Relaxed structures: TiCoPtAl

In TiCoPtAl, one Ti atom in 8 was replaced by Sc or Nb. All runs used one cell of 32 atoms, in which the atoms and the lattice relaxed.

TiCoPtAl (R3m), spin-polarized, relaxed in SOGGA11 (VASP):
{"group": "R3m", "cell": {"a": 4.327, "c": 10.581}, "sites": [["Al", "3a", 0, 0, 0.4999], ["Co", "3a", 0, 0, 0.2509], ["Pt", "3a", 0, 0, 0.7493], ["Ti", "3a", 0, 0, 0.9999]]}

TiCoPtAl (R3m), spin-polarized, relaxed in r2SCANh (our DFT code):
{"group": "R3m", "cell": {"a": 4.289, "c": 10.497}, "sites": [["Al", "3a", 0, 0, 0.4999], ["Co", "3a", 0, 0, 0.2504], ["Pt", "3a", 0, 0, 0.7497], ["Ti", "3a", 0, 0, 0.9999]]}

Sc substituting for Ti in TiCoPtAl (R3m), 1 in 8, spin-polarized, relaxed in r2SCAN (our DFT code):
{"group": "R3m", "cell": {"a": 8.604, "c": 21.079}, "sites": [["Al", "3a", 0, 0, 0.25], ["Al", "3a", 0, 0, 0.75], ["Al", "9b", 0.0002, 0.5001, 0.2499], ["Al", "9b", 0.1669, 0.3338, 0.0834], ["Co", "3a", 0, 0, 0.3753], ["Co", "3a", 0, 0, 0.8716], ["Co", "9b", 0.0088, 0.5044, 0.3761], ["Co", "9b", 0.167, 0.334, 0.2083], ["Pt", "3a", 0, 0, 0.1276], ["Pt", "3a", 0, 0, 0.6247], ["Pt", "9b", 0.0006, 0.5003, 0.1251], ["Pt", "9b", 0.1701, 0.3403, 0.9574], ["Sc", "3a", 0, 0, 0], ["Ti", "3a", 0, 0, 0.5], ["Ti", "9b", 0.0001, 0.5001, 0], ["Ti", "9b", 0.1667, 0.3334, 0.8334]]}

Sc substituting for Ti in TiCoPtAl (R3m), 1 in 8, spin-polarized, relaxed in PBEsol (our DFT code):
{"group": "R3m", "cell": {"a": 8.532, "c": 20.888}, "sites": [["Al", "3a", 0, 0, 0.25], ["Al", "3a", 0, 0, 0.7498], ["Al", "9b", 0.0002, 0.5001, 0.25], ["Al", "9b", 0.0002, 0.5001, 0.75], ["Co", "3a", 0, 0, 0.1295], ["Co", "3a", 0, 0, 0.6247], ["Co", "9b", 0.001, 0.5005, 0.1253], ["Co", "9b", 0.1726, 0.3452, 0.957], ["Pt", "3a", 0, 0, 0.3754], ["Pt", "3a", 0, 0, 0.8723], ["Pt", "9b", 0.0063, 0.5031, 0.3756], ["Pt", "9b", 0.1669, 0.3339, 0.2082], ["Sc", "3a", 0, 0, 0.9998], ["Ti", "3a", 0, 0, 0.5001], ["Ti", "9b", 0.0006, 0.5003, 0.9999], ["Ti", "9b", 0.167, 0.3339, 0.8334]]}

Sc substituting for Ti in TiCoPtAl (R3m), 1 in 8, spin-polarized, relaxed in SOGGA11 (VASP):
{"group": "R3m", "cell": {"a": 8.673, "c": 21.243}, "sites": [["Al", "3a", 0, 0, 0.25], ["Al", "3a", 0, 0, 0.7498], ["Al", "9b", 0.0001, 0.5001, 0.75], ["Al", "9b", 0.0002, 0.5001, 0.25], ["Co", "3a", 0, 0, 0.1297], ["Co", "3a", 0, 0, 0.6247], ["Co", "9b", 0.001, 0.5005, 0.1252], ["Co", "9b", 0.173, 0.346, 0.9568], ["Pt", "3a", 0, 0, 0.3756], ["Pt", "3a", 0, 0, 0.8721], ["Pt", "9b", 0.0068, 0.5034, 0.3757], ["Pt", "9b", 0.1671, 0.3342, 0.2082], ["Sc", "3a", 0, 0, 0.9998], ["Ti", "3a", 0, 0, 0.5001], ["Ti", "9b", 0.0004, 0.5002, 0], ["Ti", "9b", 0.1668, 0.3337, 0.8333]]}

Sc substituting for Ti in TiCoPtAl (R3m), 1 in 8, spin-polarized, relaxed in r2SCAN+rVV10 (our DFT code):
{"group": "R3m", "cell": {"a": 8.58, "c": 21.02}, "sites": [["Al", "3a", 0, 0, 0.25], ["Al", "3a", 0, 0, 0.75], ["Al", "9b", 0.0002, 0.5001, 0.2499], ["Al", "9b", 0.1669, 0.3337, 0.0834], ["Co", "3a", 0, 0, 0.3753], ["Co", "3a", 0, 0, 0.8716], ["Co", "9b", 0.0087, 0.5043, 0.3761], ["Co", "9b", 0.167, 0.334, 0.2083], ["Pt", "3a", 0, 0, 0.1275], ["Pt", "3a", 0, 0, 0.6248], ["Pt", "9b", 0.0006, 0.5003, 0.1251], ["Pt", "9b", 0.1701, 0.3402, 0.9574], ["Sc", "3a", 0, 0, 0], ["Ti", "3a", 0, 0, 0.5], ["Ti", "9b", 0.0002, 0.5001, 0], ["Ti", "9b", 0.1667, 0.3334, 0.8334]]}

Nb substituting for Ti in TiCoPtAl (R3m), 1 in 8, spin-polarized, relaxed in r2SCAN (our DFT code):
{"group": "R3m", "cell": {"a": 8.609, "c": 21.061}, "sites": [["Al", "3a", 0, 0, 0.2499], ["Al", "3a", 0, 0, 0.75], ["Al", "9b", 0.0016, 0.5008, 0.2495], ["Al", "9b", 0.1676, 0.3352, 0.0837], ["Co", "3a", 0, 0, 0.1259], ["Co", "3a", 0, 0, 0.6251], ["Co", "9b", 0.1667, 0.3335, 0.4585], ["Co", "9b", 0.1677, 0.3354, 0.9584], ["Nb", "3a", 0, 0, 0], ["Pt", "3a", 0, 0, 0.3747], ["Pt", "3a", 0, 0, 0.8738], ["Pt", "9b", 0.0004, 0.5002, 0.8748], ["Pt", "9b", 0.0025, 0.5013, 0.3752], ["Ti", "3a", 0, 0, 0.4999], ["Ti", "9b", 0, 0.5, 0.9999], ["Ti", "9b", 0.0001, 0.5, 0.5]]}

Nb substituting for Ti in TiCoPtAl (R3m), 1 in 8, spin-polarized, relaxed in PBEsol (our DFT code) (doubtful):
{"group": "R3m", "cell": {"a": 8.536, "c": 20.883}, "sites": [["Al", "3a", 0, 0, 0.2499], ["Al", "3a", 0, 0, 0.75], ["Al", "9b", 0.0014, 0.5007, 0.2496], ["Al", "9b", 0.1674, 0.3348, 0.0836], ["Co", "3a", 0, 0, 0.1253], ["Co", "3a", 0, 0, 0.6248], ["Co", "9b", 0.0005, 0.5002, 0.1252], ["Co", "9b", 0.167, 0.3339, 0.9586], ["Nb", "3a", 0, 0, 0.0002], ["Pt", "3a", 0, 0, 0.3745], ["Pt", "3a", 0, 0, 0.8736], ["Pt", "9b", 0.0004, 0.5002, 0.8748], ["Pt", "9b", 0.004, 0.502, 0.3753], ["Ti", "3a", 0, 0, 0.4999], ["Ti", "9b", 0, 0.5, 0.5001], ["Ti", "9b", 0.0001, 0.5, 0.9999]]}

Nb substituting for Ti in TiCoPtAl (R3m), 1 in 8, spin-polarized, relaxed in SOGGA11 (VASP) (doubtful):
{"group": "R3m", "cell": {"a": 8.67, "c": 21.212}, "sites": [["Al", "3a", 0, 0, 0.2499], ["Al", "3a", 0, 0, 0.75], ["Al", "9b", 0.0017, 0.5008, 0.2496], ["Al", "9b", 0.1676, 0.3351, 0.0838], ["Co", "3a", 0, 0, 0.1241], ["Co", "3a", 0, 0, 0.6248], ["Co", "9b", 0.0005, 0.5002, 0.1252], ["Co", "9b", 0.0025, 0.5012, 0.6256], ["Nb", "3a", 0, 0, 0.0002], ["Pt", "3a", 0, 0, 0.3744], ["Pt", "3a", 0, 0, 0.8741], ["Pt", "9b", 0.001, 0.5005, 0.8749], ["Pt", "9b", 0.0024, 0.5012, 0.3751], ["Ti", "3a", 0, 0, 0.5], ["Ti", "9b", 0.0001, 0.5, 0], ["Ti", "9b", 0.1667, 0.3334, 0.8334]]}

Nb substituting for Ti in TiCoPtAl (R3m), 1 in 8, spin-polarized, relaxed in r2SCAN+rVV10 (our DFT code):
{"group": "R3m", "cell": {"a": 8.585, "c": 21.002}, "sites": [["Al", "3a", 0, 0, 0.2499], ["Al", "3a", 0, 0, 0.7499], ["Al", "9b", 0.0016, 0.5008, 0.2495], ["Al", "9b", 0.1676, 0.3352, 0.0838], ["Co", "3a", 0, 0, 0.1259], ["Co", "3a", 0, 0, 0.6251], ["Co", "9b", 0.1667, 0.3335, 0.4585], ["Co", "9b", 0.1678, 0.3355, 0.9584], ["Nb", "3a", 0, 0, 0], ["Pt", "3a", 0, 0, 0.3747], ["Pt", "3a", 0, 0, 0.8737], ["Pt", "9b", 0.0003, 0.5002, 0.8748], ["Pt", "9b", 0.0025, 0.5013, 0.3752], ["Ti", "3a", 0, 0, 0.5], ["Ti", "9b", 0, 0.5, 0.5001], ["Ti", "9b", 0, 0.5, 0.9999]]}
